Relaxed structures: MoPt2Se5Te

A uniaxial stress strained MoPt2Se5Te along [010]. Positive strain is tensile. Indices refer to the conventional cell of the ordered crystal (Cm). The atoms and the rest of the lattice relaxed, so that the only stress is the imposed one.

MoPt2Se5Te (Cm), relaxed in optPBE-vdW (VASP):
{"group": "Cm", "cell": {"a": 6.249, "b": 11.284, "c": 6.565, "beta": 108.67}, "sites": [["Mo", "2a", 0.2435, 0.5, 0.9964], ["Pt", "4b", 0.1451, 0.1616, 0.9995], ["Se", "2a", 0.4166, 0.5, 0.7171], ["Se", "4b", 0.3915, 0.3293, 0.2358], ["Se", "4b", 0.4223, 0.1604, 0.7865], ["Te", "2a", 0.4221, 0, 0.2427]]}

MoPt2Se5Te (Cm), -0.75% uniaxial strain along [010], relaxed in r2SCAN+rVV10 (VASP):
{"group": "Cm", "cell": {"a": 6.178, "b": 11.05, "c": 6.441, "beta": 108.78}, "sites": [["Mo", "2a", 0.2425, 0.5, 0.9959], ["Pt", "4b", 0.1454, 0.1619, 0.9998], ["Se", "2a", 0.419, 0.5, 0.7165], ["Se", "4b", 0.3929, 0.3278, 0.237], ["Se", "4b", 0.4198, 0.1611, 0.784], ["Te", "2a", 0.4225, 0, 0.2459]]}

MoPt2Se5Te (Cm), -0.75% uniaxial strain along [010], relaxed in rev-vdW-DF2 (VASP):
{"group": "Cm", "cell": {"a": 6.177, "b": 11.071, "c": 6.376, "beta": 109.28}, "sites": [["Mo", "2a", 0.2452, 0.5, 0.9973], ["Pt", "4b", 0.1426, 0.1608, 0.9985], ["Se", "2a", 0.4143, 0.5, 0.7075], ["Se", "4b", 0.3948, 0.3278, 0.2446], ["Se", "4b", 0.4186, 0.1591, 0.7793], ["Te", "2a", 0.4284, 0, 0.2503]]}

MoPt2Se5Te (Cm), -0.75% uniaxial strain along [010], relaxed in optPBE-vdW (VASP):
{"group": "Cm", "cell": {"a": 6.262, "b": 11.198, "c": 6.584, "beta": 108.75}, "sites": [["Mo", "2a", 0.2434, 0.5, 0.9961], ["Pt", "4b", 0.1451, 0.1615, 0.9996], ["Se", "2a", 0.4145, 0.5, 0.7165], ["Se", "4b", 0.3929, 0.3291, 0.2361], ["Se", "4b", 0.421, 0.1602, 0.7864], ["Te", "2a", 0.4241, 0, 0.2432]]}

MoPt2Se5Te (Cm), +0.75% uniaxial strain along [010], relaxed in r2SCAN+rVV10 (VASP):
{"group": "Cm", "cell": {"a": 6.151, "b": 11.217, "c": 6.404, "beta": 108.59}, "sites": [["Mo", "2a", 0.2425, 0.5, 0.9964], ["Pt", "4b", 0.1453, 0.1619, 0.9996], ["Se", "2a", 0.4228, 0.5, 0.7174], ["Se", "4b", 0.3901, 0.3282, 0.2364], ["Se", "4b", 0.4226, 0.1616, 0.7845], ["Te", "2a", 0.4186, 0, 0.2452]]}

MoPt2Se5Te (Cm), +0.75% uniaxial strain along [010], relaxed in rev-vdW-DF2 (VASP):
{"group": "Cm", "cell": {"a": 6.148, "b": 11.238, "c": 6.342, "beta": 109.19}, "sites": [["Mo", "2a", 0.2545, 0, 0.0021], ["Pt", "4b", 0.3574, 0.339, 0.0017], ["Se", "2a", 0.0818, 0, 0.2914], ["Se", "4b", 0.0789, 0.3404, 0.2203], ["Se", "4b", 0.1077, 0.1718, 0.756], ["Te", "2a", 0.0756, 0.5, 0.7508]]}

MoPt2Se5Te (Cm), +0.75% uniaxial strain along [010], relaxed in optPBE-vdW (VASP):
{"group": "Cm", "cell": {"a": 6.236, "b": 11.367, "c": 6.544, "beta": 108.5}, "sites": [["Mo", "2a", 0.2435, 0.5, 0.9967], ["Pt", "4b", 0.1452, 0.1616, 0.9995], ["Se", "2a", 0.4191, 0.5, 0.7176], ["Se", "4b", 0.3897, 0.3296, 0.2354], ["Se", "4b", 0.4239, 0.1607, 0.7867], ["Te", "2a", 0.4198, 0, 0.2423]]}

MoPt2Se5Te (Cm), +1.5% uniaxial strain along [010], relaxed in r2SCAN+rVV10 (VASP):
{"group": "Cm", "cell": {"a": 6.137, "b": 11.3, "c": 6.385, "beta": 108.49}, "sites": [["Mo", "2a", 0.2574, 0, 0.0033], ["Pt", "4b", 0.3547, 0.338, 0.0005], ["Se", "2a", 0.075, 0, 0.2821], ["Se", "4b", 0.0761, 0.3382, 0.2154], ["Se", "4b", 0.1113, 0.1717, 0.7638], ["Te", "2a", 0.0834, 0.5, 0.7552]]}

MoPt2Se5Te (Cm), +1.5% uniaxial strain along [010], relaxed in rev-vdW-DF2 (VASP):
{"group": "Cm", "cell": {"a": 6.135, "b": 11.322, "c": 6.326, "beta": 109.11}, "sites": [["Mo", "2a", 0.2545, 0, 0.0018], ["Pt", "4b", 0.3574, 0.339, 0.0017], ["Se", "2a", 0.08, 0, 0.2908], ["Se", "4b", 0.0774, 0.3401, 0.22], ["Se", "4b", 0.1092, 0.1716, 0.7565], ["Te", "2a", 0.0775, 0.5, 0.751]]}

MoPt2Se5Te (Cm), +1.5% uniaxial strain along [010], relaxed in optPBE-vdW (VASP):
{"group": "Cm", "cell": {"a": 6.223, "b": 11.452, "c": 6.525, "beta": 108.39}, "sites": [["Mo", "2a", 0.2436, 0.5, 0.997], ["Pt", "4b", 0.1451, 0.1617, 0.9995], ["Se", "2a", 0.4211, 0.5, 0.718], ["Se", "4b", 0.3883, 0.3298, 0.2352], ["Se", "4b", 0.4254, 0.1609, 0.7869], ["Te", "2a", 0.4177, 0, 0.2418]]}

MoPt2Se5Te (Cm), +1.5% uniaxial strain along [010], other dimensions held, relaxed in r2SCAN+rVV10 (VASP):
{"group": "Cm", "cell": {"a": 6.165, "b": 11.3, "c": 6.42, "beta": 108.81}, "sites": [["Mo", "2a", 0.2578, 0, 0.0036], ["Pt", "4b", 0.3544, 0.3378, 0.0003], ["Se", "2a", 0.0766, 0, 0.2805], ["Se", "4b", 0.0774, 0.3381, 0.2141], ["Se", "4b", 0.11, 0.1715, 0.7652], ["Te", "2a", 0.0823, 0.5, 0.7567]]}

MoPt2Se5Te (Cm), +1.5% uniaxial strain along [010], other dimensions held, relaxed in rev-vdW-DF2 (VASP):
{"group": "Cm", "cell": {"a": 6.163, "b": 11.322, "c": 6.359, "beta": 109.23}, "sites": [["Mo", "2a", 0.2549, 0, 0.0023], ["Pt", "4b", 0.3571, 0.3389, 0.0015], ["Se", "2a", 0.0808, 0, 0.2892], ["Se", "4b", 0.0781, 0.34, 0.2184], ["Se", "4b", 0.1085, 0.1714, 0.7581], ["Te", "2a", 0.0769, 0.5, 0.7525]]}

MoPt2Se5Te (Cm), +1.5% uniaxial strain along [010], other dimensions held, relaxed in optPBE-vdW (VASP):
{"group": "Cm", "cell": {"a": 6.249, "b": 11.452, "c": 6.573, "beta": 108.82}, "sites": [["Mo", "2a", 0.2433, 0.5, 0.9967], ["Pt", "4b", 0.1454, 0.1618, 0.9996], ["Se", "2a", 0.4185, 0.5, 0.7197], ["Se", "4b", 0.3904, 0.3299, 0.2336], ["Se", "4b", 0.4235, 0.161, 0.7885], ["Te", "2a", 0.4195, 0, 0.2402]]}
